LaScPtCoZn4 (Amm2)

This crystal was built from La2PtNiZn4 (Amm2) by replacing 50% of the La by Sc in an ordered pattern, then replacing Ni by Co.

How was it computed?
Our DFT code relaxed the cell in r2SCAN, with our DFT code's soft PAW datasets, plane waves to 500 eV, Gaussian smearing of 0.1 eV. A copy was also relaxed with the hybrid HSE06 (our DFT code), PBEsol (our DFT code) and the machine-learned potential PET-OMat-S.

Computing times, on virtual CPUs of a shared AMD EPYC server
Method | k-points | One run
r2SCAN (our DFT code) | 5×10×10 | 2.8 min on 1 CPU
r2SCAN (VASP) | 5×10×10 | not given
PBEsol (our DFT code) | 5×10×10 | 92 s on 1 CPU
r2SCAN+rVV10 (our DFT code) | 5×10×10 | 1.8 min on 1 CPU
HSE06 (our DFT code) | 4×8×8 | 88 s on 6 CPUs
PET-OMat-S | n/a | under 1 s on 1 CPU
PBEsol+DMFT (w2dynamics) | 10×10×4 | not given
One run is the wall time to compute the 8-atom cell from scratch, at fixed geometry with those k-points, plus any analysis of its bands, orbitals and charges, which differs between methods. DMFT's k-points and times are for primitive cells, which can have fewer atoms, and one run covers its bands and all the iterations of its loop.

The properties listed below are for a state with no moment on Co. HSE06 tends to make a metal's bands too wide and its moments too large, so a GGA is often nearer to measurement. The density of states is a broadened average over interpolated bands, and can be 20% or more from the value at the Fermi level itself.

Where are the atoms?
data_LaScPtCoZn4
_symmetry_space_group_name_H-M 'Amm2'
_symmetry_Int_Tables_number 38
_cell_length_a 7.505
_cell_length_b 3.977
_cell_length_c 9.594
_cell_angle_alpha 90
_cell_angle_beta 90
_cell_angle_gamma 90
loop_
_atom_site_label
_atom_site_fract_x
_atom_site_fract_y
_atom_site_fract_z
Co1 0 0 0.265
Zn1 0.1767 0 0.7104
Zn2 0.2709 0 0.4059
Sc1 0 0 0.0029
La1 0.5 0 0.1262
Pt1 0.5 0 0.8435

What is known of its stability?
At 0 K, PET-OMat-S finds no imaginary vibration in a supercell of 64 atoms.

What does the calculation predict?
Formation energy (eV/atom): r2SCAN gives −0.411, HSE06 gives −0.366, PBEsol gives −0.403, PET-OMat-S gives −0.434
Volume per atom (Å³): r2SCAN gives 17.90, HSE06 gives 18.27, PBEsol gives 17.39, PET-OMat-S gives 18.31
Bulk modulus (GPa): PET-OMat-S gives 82
Density of states at E_F (states/eV per atom): r2SCAN gives 0.55, HSE06 gives 0.39, PBEsol gives 0.61

It has no band gap in r2SCAN. It has none in HSE06 either. Dynamical mean-field theory (PBEsol+DMFT in w2dynamics; U = 7.3 eV and J = 0.88 eV on Co d; no 4f states) describes the paramagnet at 600 K. Such results depend on U and J. The paramagnet is a Fermi liquid. It has a mass enhancement of 1.2 and no large unscreened d moment.